Relaxed structures: SnGeH

The hydrogen that caps both faces of a (0001) film of SnGe was replaced by F, Cl or Br. The film has 6 atoms in its cell. They relaxed, at the in-plane lattice that an earlier step gave it.

A sheet of SnGeH, relaxed in PBE (GPAW):
6
Lattice="4.3953 0 0 -2.1977 3.8065 0 0 0 20.7981" pbc="T T F"
H 0 0 6.573
Sn 0 0 8.314
Ge 2.198 1.269 9.158
Ge 2.198 1.269 11.64
Sn 0 2.538 12.484
H 0 2.538 14.225

A sheet of SnGeH, relaxed in PBEsol (Quantum ESPRESSO):
6
Lattice="4.3953 0 0 -2.1977 3.8065 0 0 0 20.7981" pbc="T T F"
H 0 0 6.628
Sn 0 0 8.364
Ge 2.198 1.269 9.175
Ge 2.198 1.269 11.623
Sn 0 2.538 12.434
H 0 2.538 14.17

A sheet of SnGeH, relaxed in r2SCAN+rVV10 (VASP):
6
Lattice="4.3953 0 0 -2.1977 3.8065 0 0 0 20.7981" pbc="T T F"
H 0 0 6.625
Sn 0 0 8.359
Ge 2.198 1.269 9.174
Ge 2.198 1.269 11.624
Sn 0 2.538 12.439
H 0 2.538 14.173

A sheet of SnGeH, with F for the outermost H, relaxed in PBE (GPAW):
6
Lattice="4.3953 0 0 -2.1977 3.8065 0 0 0 20.9347" pbc="T T F"
F 0 0 6.473
Sn 0 0 8.41
Ge 2.198 1.269 9.219
Ge 2.198 1.269 11.715
Sn 0 2.538 12.524
F 0 2.538 14.462

A sheet of SnGeH, with F for the outermost H, relaxed in PBEsol (Quantum ESPRESSO):
6
Lattice="4.3953 0 0 -2.1977 3.8065 0 0 0 20.9347" pbc="T T F"
F 0 0 6.541
Sn 0 0 8.469
Ge 2.198 1.269 9.236
Ge 2.198 1.269 11.699
Sn 0 2.538 12.465
F 0 2.538 14.393

A sheet of SnGeH, with Cl for the outermost H, relaxed in PBE (GPAW):
6
Lattice="4.3953 0 0 -2.1977 3.8065 0 0 0 21.8347" pbc="T T F"
Cl 0 0 6.474
Sn 0 0 8.825
Ge 2.198 1.269 9.67
Ge 2.198 1.269 12.165
Sn 0 2.538 13.009
Cl 0 2.538 15.361

A sheet of SnGeH, with Cl for the outermost H, relaxed in PBEsol (Quantum ESPRESSO):
6
Lattice="4.3953 0 0 -2.1977 3.8065 0 0 0 21.8347" pbc="T T F"
Cl 0 0 6.548
Sn 0 0 8.882
Ge 2.198 1.269 9.687
Ge 2.198 1.269 12.148
Sn 0 2.538 12.953
Cl 0 2.538 15.287

A sheet of SnGeH, with Br for the outermost H, relaxed in PBE (GPAW):
6
Lattice="4.3953 0 0 -2.1977 3.8065 0 0 0 22.1947" pbc="T T F"
Br 0 0 6.489
Sn 0 0 8.995
Ge 2.198 1.269 9.849
Ge 2.198 1.269 12.346
Sn 0 2.538 13.2
Br 0 2.538 15.706

A sheet of SnGeH, with Br for the outermost H, relaxed in PBEsol (Quantum ESPRESSO):
6
Lattice="4.3953 0 0 -2.1977 3.8065 0 0 0 22.1947" pbc="T T F"
Br 0 0 6.568
Sn 0 0 9.052
Ge 2.198 1.269 9.866
Ge 2.198 1.269 12.329
Sn 0 2.538 13.143
Br 0 2.538 15.627

A sheet of SnGeH, with Br for the outermost H, relaxed in r2SCAN+rVV10 (VASP):
6
Lattice="4.3953 0 0 -2.1977 3.8065 0 0 0 22.1947" pbc="T T F"
Br 0 0 6.574
Sn 0 0 9.055
Ge 2.198 1.269 9.866
Ge 2.198 1.269 12.329
Sn 0 2.538 13.139
Br 0 2.538 15.621
